Relaxed structures from a DFT study of B on Al's site in Al2O3 (R-3c)

They can include metastable forms and reference structures, such as a clean host or a free molecule. Learned potentials proposed many of the starting structures, and made any amorphous part.

A periodic cell (Al31BO48, charge +4), relaxed in DD-RSH-CAM:
80
Lattice="-4.7595 -8.2436 0 -9.5189 0 0 -4.7595 -2.7479 -8.6638" pbc="T T T"
Al -9.667 -8.021 -8.574
Al -14.268 -8.219 -8.45
Al -7.135 -4.235 -8.5
Al -11.897 -4.076 -8.427
O -13.36 -9.619 -7.612
O -15.998 -8.401 -7.616
O -11.201 -8.289 -7.626
O -13.546 -6.74 -7.596
O -8.815 -6.743 -7.615
O -6.189 -5.512 -7.582
O -10.955 -5.439 -7.604
O -8.749 -4.218 -7.607
O -11.246 -2.559 -7.567
O -13.491 -4.169 -7.41
O -6.348 -2.494 -7.419
O -9.911 -10.339 -6.819
Al -7.18 -6.889 -6.771
Al -11.863 -6.805 -6.753
Al -9.512 -2.787 -6.748
Al -12.106 -9.52 -6.269
Al -14.28 -5.67 -6.255
Al -9.501 -5.486 -6.271
B -4.34 -3.398 -6.318
Al -16.489 -9.605 -6.188
O -10.323 -9.75 -5.602
O -7.915 -8.218 -5.529
O -12.86 -2.792 -5.479
O -14.937 -9.734 -5.388
O -12.648 -8.089 -5.404
O -15.228 -6.938 -5.413
O -10.422 -6.857 -5.439
O -12.609 -5.625 -5.412
O -7.836 -5.622 -5.439
O -10.233 -4 -5.441
O -5.306 -4.034 -5.443
O -8.053 -2.742 -5.436
Al -9.449 -8.122 -4.556
Al -7.152 -4.109 -4.592
Al -14.259 -8.239 -4.506
Al -11.817 -4.192 -4.538
Al -11.887 -6.876 -4.104
Al -7.077 -6.826 -4.083
Al -9.488 -2.729 -4.08
Al -4.705 -2.791 -3.934
O -10.928 -8.257 -3.318
O -8.726 -6.977 -3.271
O -6.371 -5.337 -3.292
O -8.566 -4.098 -3.265
O -11.157 -2.859 -3.277
O -6.391 -2.824 -3.306
O -4.004 -1.251 -3.298
O -6.199 -8.226 -3.235
O -13.533 -6.981 -3.23
O -11.147 -5.397 -3.243
O -3.781 -4.145 -3.233
O -8.773 -1.239 -3.22
Al -4.742 -5.506 -2.461
Al -9.483 -5.481 -2.444
Al -2.333 -1.37 -2.438
Al -7.118 -1.339 -2.426
Al -7.152 -4.061 -1.954
Al -14.263 -8.224 -1.884
Al -9.458 -8.241 -1.94
Al -11.89 -4.124 -1.915
O -5.493 -4.139 -1.16
O -7.806 -8.35 -1.05
O -10.165 -6.748 -1.132
O -8.057 -5.44 -1.122
O -10.252 -4.25 -1.087
O -7.87 -2.576 -1.061
O -3.107 -2.625 -1.116
O -5.681 -1.311 -1.106
O -12.632 -8.294 -1.022
O -5.475 -6.712 -1.027
O -12.849 -5.507 -1.027
O -10.418 -1.362 -1.031
Al -11.757 -6.838 -0.391
Al -7.166 -6.779 -0.322
Al -9.526 -2.786 -0.284
Al -4.773 -2.66 -0.264
